Relaxed structures: In2Se5

One point defect at a time was put into In2Se5: Se vacancy (4-fold site); Se vacancy (3-fold site); In vacancy. The perfect cell has 28 atoms. Its lattice was held, and the atoms relaxed.

In2Se5 (I4/m), relaxed in PBEsol (Quantum ESPRESSO):
{"group": "I4/m", "cell": {"a": 7.291, "c": 6.974}, "sites": [["In", "4d", 0, 0.5, 0.25], ["Se", "2a", 0, 0, 0], ["Se", "8h", 0.1901, 0.6901, 0]]}

A neutral Se vacancy (4-fold site) in In2Se5 (I4/m), 28-atom cell, spin-polarized, relaxed in r2SCAN (VASP):
{"group": "I4/m", "cell": {"a": 10.566, "c": 14.089}, "sites": [["In", "16i", 0.2447, 0.7509, 0.124], ["Se", "2b", 0, 0, 0.5], ["Se", "4d", 0, 0.5, 0.25], ["Se", "8h", 0.0622, 0.7578, 0], ["Se", "8h", 0.0679, 0.7555, 0.5], ["Se", "16i", 0.0661, 0.2562, 0.2508]]}

A neutral Se vacancy (4-fold site) in In2Se5 (I4/m), 28-atom cell, spin-polarized, relaxed in PBEsol (Quantum ESPRESSO) (doubtful):
{"group": "I4/m", "cell": {"a": 10.312, "c": 13.948}, "sites": [["In", "16i", 0.242, 0.7529, 0.1236], ["Se", "2b", 0, 0, 0.5], ["Se", "4d", 0, 0.5, 0.25], ["Se", "8h", 0.0534, 0.7597, 0], ["Se", "8h", 0.0646, 0.7499, 0.5], ["Se", "16i", 0.0611, 0.2512, 0.2524]]}

A neutral Se vacancy (3-fold site) in In2Se5 (I4/m), 28-atom cell, relaxed in r2SCAN (VASP):
27
Lattice="0 -7.471 7.0446 -7.471 0 7.0446 -7.471 0 -7.0446" pbc="T T T"
In -7.69 -3.88 -1.797
In -3.658 -0.078 -1.801
In -11.115 -0.206 -1.709
Se -7.608 -5.992 0
Se -8.734 -2.326 0
Se -12.656 -1.327 0
Se -5.077 -1.299 0
In -11.115 -0.206 1.709
In -7.69 -3.88 1.797
In -3.658 -0.078 1.801
Se -5.016 -6.148 3.443
Se -3.735 -3.95 3.402
Se -6.06 -2.569 3.374
Se -2.316 -1.493 3.491
Se -12.487 -6.148 3.601
Se -11.206 -3.95 3.643
Se -9.787 -1.493 3.553
Se -8.911 -5.185 3.692
Se -13.531 -2.569 3.671
In -7.496 -3.62 5.319
Se -7.392 -7.337 7.045
Se -9.753 -6.188 7.045
Se -2.554 -5.805 7.045
Se -6.099 -5.12 7.045
Se -8.856 -2.314 7.045
In -7.496 -3.62 8.77
Se -8.911 -5.185 10.397

A neutral Se vacancy (3-fold site) in In2Se5 (I4/m), 28-atom cell, relaxed in PBEsol (Quantum ESPRESSO):
27
Lattice="0 -7.2915 6.974 -7.2915 0 6.974 -7.2915 0 -6.974" pbc="T T T"
Se -5.903 -2.413 -3.318
In -7.446 -3.87 -1.776
In -3.616 -0.047 -1.776
In -10.868 -0.153 -1.699
Se -7.419 -5.967 0
Se -8.562 -2.288 0
Se -4.942 -1.416 0
Se -12.464 -1.226 0
Se -7.194 -0.019 0
In -10.868 -0.153 1.699
In -7.446 -3.87 1.776
In -3.616 -0.047 1.776
Se -5.903 -2.413 3.318
Se -4.987 -5.978 3.409
Se -3.626 -3.771 3.367
Se -9.51 -1.459 3.523
Se -2.218 -1.459 3.451
Se -12.278 -5.978 3.565
Se -10.918 -3.771 3.607
Se -8.684 -5.122 3.685
In -7.261 -3.541 5.275
Se -9.484 -5.995 6.974
Se -2.573 -5.567 6.974
Se -5.838 -5.022 6.974
Se -8.684 -2.253 6.974
In -7.261 -3.541 8.673
Se -8.684 -5.122 10.263

A neutral In vacancy in In2Se5 (I4/m), 28-atom cell, spin-polarized, relaxed in r2SCAN (VASP):
{"group": "I-4", "cell": {"a": 10.566, "c": 14.089}, "sites": [["In", "2a", 0, 0, 0], ["In", "2c", 0, 0.5, 0.25], ["In", "2d", 0, 0.5, 0.75], ["In", "4e", 0, 0, 0.2483], ["In", "4f", 0, 0.5, 0.0046], ["Se", "8g", 0.0016, 0.6886, 0.3724], ["Se", "8g", 0.0019, 0.8157, 0.1248], ["Se", "8g", 0.0096, 0.19, 0.6295], ["Se", "8g", 0.0106, 0.6827, 0.8766], ["Se", "8g", 0.2301, 0.244, 0.6398]]}

A neutral In vacancy in In2Se5 (I4/m), 28-atom cell, spin-polarized, relaxed in PBEsol (Quantum ESPRESSO) (doubtful):
{"group": "I-4", "cell": {"a": 10.312, "c": 13.948}, "sites": [["In", "2a", 0, 0, 0], ["In", "2c", 0, 0.5, 0.25], ["In", "2d", 0, 0.5, 0.75], ["In", "4e", 0, 0, 0.2532], ["In", "4f", 0, 0.5, 0.0042], ["Se", "8g", 0.0006, 0.3059, 0.3723], ["Se", "8g", 0.0035, 0.6889, 0.8768], ["Se", "8g", 0.004, 0.811, 0.1258], ["Se", "8g", 0.0045, 0.199, 0.6301], ["Se", "8g", 0.237, 0.2476, 0.6403]]}
